Relaxed structures: AgSbTe2

The crystal structure of AgSbTe2 was changed from Cmmm to Amm2 or R-3m. The composition was held, and the atoms and the lattice relaxed within each structure's symmetry.

AgSbTe2 (Cmmm), relaxed in OFR2 (VASP):
{"group": "Cmmm", "cell": {"a": 5.977, "b": 8.419, "c": 4.284}, "sites": [["Ag", "2a", 0, 0, 0], ["Sb", "2b", 0, 0.5, 0], ["Te", "4j", 0, 0.2403, 0.5]]}

AgSbTe2 (Cmmm), relaxed in AM05 (SIESTA):
{"group": "Cmmm", "cell": {"a": 6.003, "b": 8.318, "c": 4.308}, "sites": [["Ag", "2a", 0, 0, 0], ["Sb", "2b", 0, 0.5, 0], ["Te", "4j", 0, 0.2349, 0.5]]}

AgSbTe2 (Amm2), relaxed in PBEsol (VASP):
{"group": "Amm2", "cell": {"a": 4.225, "b": 5.926, "c": 8.496}, "sites": [["Ag", "2a", 0, 0, 0.0025], ["Sb", "2b", 0.5, 0, 0.7741], ["Te", "2a", 0, 0, 0.5147], ["Te", "2b", 0.5, 0, 0.2216]]}

AgSbTe2 (Amm2), relaxed in OFR2 (VASP):
{"group": "Amm2", "cell": {"a": 4.237, "b": 5.976, "c": 8.5}, "sites": [["Ag", "2a", 0, 0, 0.0029], ["Sb", "2b", 0.5, 0, 0.7685], ["Te", "2a", 0, 0, 0.5163], ["Te", "2b", 0.5, 0, 0.2254]]}

AgSbTe2 (Amm2), relaxed in HSE06 (VASP):
{"group": "Amm2", "cell": {"a": 4.279, "b": 6.083, "c": 8.572}, "sites": [["Ag", "2a", 0, 0, 0.0089], ["Sb", "2b", 0.5, 0, 0.7549], ["Te", "2a", 0, 0, 0.518], ["Te", "2b", 0.5, 0, 0.2313]]}

AgSbTe2 (R-3m), relaxed in PBEsol (VASP):
{"group": "R-3m", "cell": {"a": 4.279, "c": 20.39}, "sites": [["Ag", "3a", 0, 0, 0], ["Sb", "3b", 0, 0, 0.5], ["Te", "6c", 0, 0, 0.256]]}

AgSbTe2 (R-3m), relaxed in OFR2 (VASP):
{"group": "R-3m", "cell": {"a": 4.285, "c": 20.538}, "sites": [["Ag", "3a", 0, 0, 0], ["Sb", "3b", 0, 0, 0.5], ["Te", "6c", 0, 0, 0.255]]}

AgSbTe2 (R-3m), relaxed in HSE06 (VASP):
{"group": "R-3m", "cell": {"a": 4.323, "c": 20.87}, "sites": [["Ag", "3a", 0, 0, 0], ["Sb", "3b", 0, 0, 0.5], ["Te", "6c", 0, 0, 0.252]]}

AgSbTe2 (R-3m), relaxed in AM05 (SIESTA):
{"group": "R-3m", "cell": {"a": 4.324, "c": 20.117}, "sites": [["Ag", "3a", 0, 0, 0], ["Sb", "3b", 0, 0, 0.5], ["Te", "6c", 0, 0, 0.2573]]}
